Crystal record: RbFeCl4 (P4/mmm)

This crystal was derived from RbFeF4 (P4/mmm) by replacing F by Cl.

The geometry is from PBEsol (our DFT code, 420 eV cutoff) under symmetry constraints. Single-point runs followed with the hybrid HSE06 (VASP) and r2SCAN (our DFT code).

Computing times, on virtual CPUs of a shared Intel Xeon (Granite Rapids) server
Method | k-points | One run
PBEsol (our DFT code) | 4×4×4 | 1.9 min on 2 CPUs
r2SCAN (our DFT code) | 4×4×4 | 3.1 min on 2 CPUs
HSE06 (VASP) | 2×2×2 | not given
One run is the wall time to compute the 12-atom cell from scratch, at fixed geometry with those k-points, plus any analysis of its bands, orbitals and charges, which differs between methods.

A machine-learned potential finds that this structure, once disturbed, distorts and gains at least 175 meV per atom. Bulk RbFeCl4 was computed with one antiparallel order, which can lower its symmetry. At its relaxed geometry under PBEsol, the parallel order ends about 255 meV per magnetic atom higher, and no other order was tried.

The crystal is tetragonal (P4/mmm). Its 12-atom cell in extended XYZ format, in Å:
12
Lattice="0 -6.6524 0 -6.6524 0 0 -3.3262 -3.3262 -7.7018" pbc="T T T"
Cl -3.326 -6.652 -1.542
Cl -3.326 -6.652 -6.159
Cl -1.663 -1.663 -3.851
Cl -4.989 -1.663 -3.851
Cl -6.652 -3.326 -1.542
Cl -6.652 -3.326 -6.159
Cl -4.989 -4.989 -3.851
Cl -1.663 -4.989 -3.851
Fe -3.326 -6.652 -3.851
Fe -6.652 -3.326 -3.851
Rb 0 0 0
Rb -3.326 -3.326 0

Rb has 8 Cl at 3.67 Å; Fe has 6 Cl at 2.31 to 2.35 Å.

Property | Method and value
Band gap (eV) | PBEsol gives 0.44, HSE06 gives 2.65, r2SCAN gives 1.29
Formation energy (eV/atom) | PBEsol gives −1.145
Volume per atom (Å³) | PBEsol gives 28.40
Harmonic-mean hole mass (m_e) | PBEsol gives 0.62

In PBEsol the gap is indirect; the valence edge is mainly Cl p and Fe d; the conduction edge is mainly Fe d.